Relaxed structures: LaIrGeN

In LaIrGeN, every Ir atom was replaced by Mo, Ru or Pt. Each began in the structure of LaIrGeN, and the atoms and the lattice relaxed within its symmetry.

LaIrGeN (P4/nmm), relaxed in PBEsol (our DFT code):
{"group": "P4/nmm", "origin": 2, "cell": {"a": 4.028, "c": 8.452}, "sites": [["Ge", "2c", 0.25, 0.25, 0.1584], ["Ir", "2a", 0.25, 0.75, 0], ["La", "2c", 0.25, 0.25, 0.6568], ["N", "2c", 0.25, 0.25, 0.3808]]}

LaIrGeN (P4/nmm), relaxed in LDA (Quantum ESPRESSO):
{"group": "P4/nmm", "origin": 2, "cell": {"a": 3.997, "c": 8.415}, "sites": [["Ge", "2c", 0.25, 0.25, 0.1584], ["Ir", "2a", 0.25, 0.75, 0], ["La", "2c", 0.25, 0.25, 0.6566], ["N", "2c", 0.25, 0.25, 0.3802]]}

LaIrGeN (P4/nmm), relaxed in TM (VASP):
{"group": "P4/nmm", "origin": 2, "cell": {"a": 4.035, "c": 8.465}, "sites": [["Ge", "2c", 0.25, 0.25, 0.1592], ["Ir", "2a", 0.25, 0.75, 0], ["La", "2c", 0.25, 0.25, 0.6596], ["N", "2c", 0.25, 0.25, 0.3807]]}

LaIrGeN (P4/nmm), relaxed in HSE06 (our DFT code):
{"group": "P4/nmm", "origin": 2, "cell": {"a": 4.051, "c": 8.44}, "sites": [["Ge", "2c", 0.25, 0.25, 0.1565], ["Ir", "2a", 0.25, 0.75, 0], ["La", "2c", 0.25, 0.25, 0.6577], ["N", "2c", 0.25, 0.25, 0.3786]]}

LaMoGeN (P4/nmm), relaxed in r2SCAN (our DFT code):
{"group": "P4/nmm", "origin": 2, "cell": {"a": 3.905, "c": 9.284}, "sites": [["Ge", "2c", 0.25, 0.25, 0.18], ["La", "2c", 0.25, 0.25, 0.6429], ["Mo", "2a", 0.25, 0.75, 0], ["N", "2c", 0.25, 0.25, 0.3847]]}

LaMoGeN (P4/nmm), relaxed in TM (VASP):
{"group": "P4/nmm", "origin": 2, "cell": {"a": 3.879, "c": 9.279}, "sites": [["Ge", "2c", 0.25, 0.25, 0.1828], ["La", "2c", 0.25, 0.25, 0.645], ["Mo", "2a", 0.25, 0.75, 0], ["N", "2c", 0.25, 0.25, 0.3865]]}

LaMoGeN (P4/nmm), relaxed in HSE06 (our DFT code):
{"group": "P4/nmm", "origin": 2, "cell": {"a": 3.884, "c": 9.257}, "sites": [["Ge", "2c", 0.25, 0.25, 0.1804], ["La", "2c", 0.25, 0.25, 0.6434], ["Mo", "2a", 0.25, 0.75, 0], ["N", "2c", 0.25, 0.25, 0.3846]]}

LaRuGeN (P4/nmm), relaxed in LDA (Quantum ESPRESSO):
{"group": "P4/nmm", "origin": 2, "cell": {"a": 3.959, "c": 8.498}, "sites": [["Ge", "2c", 0.25, 0.25, 0.1568], ["La", "2c", 0.25, 0.25, 0.6534], ["N", "2c", 0.25, 0.25, 0.379], ["Ru", "2a", 0.25, 0.75, 0]]}

LaRuGeN (P4/nmm), relaxed in r2SCAN (our DFT code):
{"group": "P4/nmm", "origin": 2, "cell": {"a": 4.043, "c": 8.525}, "sites": [["Ge", "2c", 0.25, 0.25, 0.1536], ["La", "2c", 0.25, 0.25, 0.6537], ["N", "2c", 0.25, 0.25, 0.3778], ["Ru", "2a", 0.25, 0.75, 0]]}

LaRuGeN (P4/nmm), relaxed in TM (VASP):
{"group": "P4/nmm", "origin": 2, "cell": {"a": 4.004, "c": 8.561}, "sites": [["Ge", "2c", 0.25, 0.25, 0.1589], ["La", "2c", 0.25, 0.25, 0.6559], ["N", "2c", 0.25, 0.25, 0.3802], ["Ru", "2a", 0.25, 0.75, 0]]}

LaRuGeN (P4/nmm), relaxed in HSE06 (our DFT code):
{"group": "P4/nmm", "origin": 2, "cell": {"a": 4.063, "c": 8.401}, "sites": [["Ge", "2c", 0.25, 0.25, 0.15], ["La", "2c", 0.25, 0.25, 0.6555], ["N", "2c", 0.25, 0.25, 0.3771], ["Ru", "2a", 0.25, 0.75, 0]]}

LaPtGeN (P4/nmm), relaxed in TM (VASP):
{"group": "P4/nmm", "origin": 2, "cell": {"a": 3.956, "c": 8.82}, "sites": [["Ge", "2c", 0.25, 0.25, 0.1722], ["La", "2c", 0.25, 0.25, 0.6518], ["N", "2c", 0.25, 0.25, 0.3835], ["Pt", "2a", 0.25, 0.75, 0]]}

LaPtGeN (P4/nmm), relaxed in HSE06 (our DFT code):
{"group": "P4/nmm", "origin": 2, "cell": {"a": 3.975, "c": 8.81}, "sites": [["Ge", "2c", 0.25, 0.25, 0.1691], ["La", "2c", 0.25, 0.25, 0.6489], ["N", "2c", 0.25, 0.25, 0.3809], ["Pt", "2a", 0.25, 0.75, 0]]}
